Hexagonal Na2AgAuTe2 from first principles

This crystal was built from K2AgAuTe2 (P-6m2) by replacing K by Na.

r2SCAN: meta-GGA DFT (our DFT code), gave the structure
HSE06: hybrid DFT (our DFT code), relaxed for itself
PBEsol: plane-wave DFT (our DFT code), relaxed for itself
MACE-MPA-0: machine-learned potential, relaxed for itself

Computing times, on virtual CPUs of a shared AMD EPYC server
Method | k-points | One run
r2SCAN (our DFT code) | 9×9×4 | 55 s on 1 CPU
r2SCAN (VASP) | 9×9×4 | not given
PBEsol (our DFT code) | 9×9×4 | 38 s on 1 CPU
LAK (VASP) | 9×9×4 | not given
HSE06 (our DFT code) | 9×9×4 | 46 s on 8 CPUs
MACE-MPA-0 | n/a | under 1 s on 1 CPU
One run is the wall time to compute the 6-atom cell from scratch, at fixed geometry with those k-points, plus any analysis of its bands, orbitals and charges, which differs between methods.

HSE06 tends to make a metal's bands too wide and its moments too large, so a GGA is often nearer to measurement. The density of states is a broadened average over interpolated bands, and can be 20% or more from the value at the Fermi level itself.

Property | r2SCAN | HSE06 | PBEsol | MACE-MPA-0
Formation energy (eV/atom) | −0.615 | −0.624 | −0.484 | −0.548
Volume per atom (Å³) | 26.59 | 26.97 | 25.88 | 27.62
Bulk modulus (GPa) | n/a | 31 | 34 | 30
Density of states at E_F (states/eV per atom) | 0.03 | 0.02 | 0.03 | n/a
Shear modulus (GPa) | n/a | 11 | 12 | 9
Debye temperature from elasticity (K) | n/a | 150 | 157 | 136
Highest phonon at Γ (cm⁻¹) | 166 | n/a | 168 | 149

It has no band gap in r2SCAN, and the states at the Fermi level are mainly Te p and Au d. It has none in HSE06 either.

At 0 K, r2SCAN finds a vibration that is very soft or unstable, though N12 in the program VASP finds no imaginary vibration at the zone centre.

The crystal is hexagonal, P-6m2 (No. 187), with a = 4.702 Å, c = 8.334 Å. Its sites are Na 2g (0, 0, 0.250); Ag 1c (1/3, 2/3, 0); Te 1d (1/3, 2/3, 1/2), 1e (2/3, 1/3, 0); Au 1f (2/3, 1/3, 1/2).